Relaxed structures: TaWS2Se2

One point defect at a time was put into TaWS2Se2: Se vacancy (next to 3 Ta); Ta vacancy. The perfect cell has 24 atoms. Its lattice was held, and the atoms relaxed.

A neutral Se vacancy (next to 3 Ta) in TaWS2Se2 (P3m1), 24-atom cell, relaxed in r2SCAN+D3(BJ) (VASP):
{"group": "P3m1", "cell": {"a": 6.625, "c": 12.652}, "sites": [["S", "1a", 0, 0, 0.3777], ["S", "1b", "1/3", "2/3", 0.6498], ["S", "3d", 0.0002, 0.5001, 0.3779], ["S", "3d", 0.3317, 0.1658, 0.6112], ["Se", "1a", 0, 0, 0.1273], ["Se", "3d", 0.0005, 0.5002, 0.1272], ["Se", "3d", 0.33, 0.165, 0.877], ["Ta", "1a", 0, 0, 0.738], ["Ta", "3d", 0.517, 0.034, 0.7358], ["W", "1b", "1/3", "2/3", 0.2595], ["W", "3d", 0.3333, 0.1666, 0.2593]]}

A neutral Se vacancy (next to 3 Ta) in TaWS2Se2 (P3m1), 24-atom cell, relaxed in rev-vdW-DF2 (VASP):
{"group": "P3m1", "cell": {"a": 6.619, "c": 12.643}, "sites": [["S", "1a", 0, 0, 0.3796], ["S", "1b", "1/3", "2/3", 0.6448], ["S", "3d", 0.0003, 0.5001, 0.3798], ["S", "3d", 0.3315, 0.1658, 0.6101], ["Se", "1a", 0, 0, 0.1259], ["Se", "3d", 0.0005, 0.5003, 0.1258], ["Se", "3d", 0.3303, 0.1652, 0.8786], ["Ta", "1a", 0, 0, 0.7378], ["Ta", "3d", 0.5156, 0.0313, 0.7357], ["W", "1b", "1/3", "2/3", 0.2601], ["W", "3d", 0.3333, 0.1667, 0.2599]]}

A neutral Ta vacancy in TaWS2Se2 (P3m1), 24-atom cell, relaxed in r2SCAN+D3(BJ) (VASP):
23
Lattice="6.6248 0 0 -3.3124 5.7372 0 0 0 12.6522" pbc="T T T"
Se -0.004 0.009 1.682
Se 1.635 2.869 1.666
Se 4.95 2.869 1.661
Se -0.02 5.736 1.666
W 1.646 0.961 3.344
W 4.952 0.959 3.34
W -0.017 3.826 3.338
W 3.297 3.826 3.34
S 3.298 0.002 4.832
S 6.612 0.004 4.839
S 1.641 2.872 4.832
S 4.953 2.871 4.833
S 0.137 3.915 7.61
S 1.691 0.987 7.793
S 5.019 1.117 7.995
S 3.467 3.805 7.995
Ta 1.599 3.006 9.229
Ta 0.08 5.636 9.229
Ta 3.287 5.734 9.28
Se -0.322 3.65 10.829
Se 1.759 1.027 10.942
Se 5.034 0.482 11.28
Se 2.925 4.135 11.28

A neutral Ta vacancy in TaWS2Se2 (P3m1), 24-atom cell, relaxed in rev-vdW-DF2 (VASP):
23
Lattice="6.6186 0 0 -3.3093 5.7319 0 0 0 12.6429" pbc="T T T"
Se 1.633 2.866 1.641
Se 4.945 2.866 1.637
Se -0.02 5.73 1.641
Se -0.003 0.009 1.658
W 1.644 0.961 3.344
W 4.947 0.957 3.34
W -0.018 3.822 3.338
W 3.293 3.822 3.34
S 3.295 0.001 4.849
S 1.638 2.87 4.849
S 4.948 2.868 4.848
S 6.605 0.003 4.854
S 0.106 3.894 7.616
S 1.691 0.988 7.767
S 5.006 1.117 7.957
S 3.46 3.794 7.957
Ta 1.602 2.997 9.227
Ta 0.077 5.638 9.227
Ta 3.286 5.73 9.259
Se -0.299 3.66 10.889
Se 1.744 1.018 10.957
Se 5.028 0.525 11.269
Se 2.959 4.108 11.269
